Relaxed structures: Ir2P

In Ir2P, one P atom in 8 was replaced by B, C or Se. All runs used one cell of 24 atoms, in which the atoms and the lattice relaxed.

B substituting for P in Ir2P (Fm-3m), 1 in 8, relaxed in PBE (VASP):
{"group": "Fm-3m", "cell": {"a": 11.124}, "sites": [["B", "4a", 0, 0, 0], ["Ir", "32f", 0.1227, 0.1227, 0.1227], ["Ir", "32f", 0.1253, 0.1253, 0.3747], ["P", "4b", 0, 0, 0.5], ["P", "24d", 0, 0.25, 0.25]]}

C substituting for P in Ir2P (Fm-3m), 1 in 8, relaxed in PBE (VASP):
{"group": "F-43m", "cell": {"a": 11.128}, "sites": [["C", "4d", 0.25, 0.25, 0.75], ["Ir", "16e", 0.1183, 0.1183, 0.1183], ["Ir", "16e", 0.1189, 0.1189, 0.6189], ["Ir", "16e", 0.1296, 0.1296, 0.3704], ["Ir", "16e", 0.1386, 0.1386, 0.8614], ["P", "4c", 0.25, 0.25, 0.25], ["P", "24f", 0, 0, 0.25]]}

Se substituting for P in Ir2P (Fm-3m), 1 in 8, relaxed in PBE (VASP):
{"group": "Fm-3m", "cell": {"a": 11.238}, "sites": [["Ir", "32f", 0.1246, 0.1246, 0.3754], ["Ir", "32f", 0.1278, 0.1278, 0.1278], ["P", "4b", 0, 0, 0.5], ["P", "24d", 0, 0.25, 0.25], ["Se", "4a", 0, 0, 0]]}
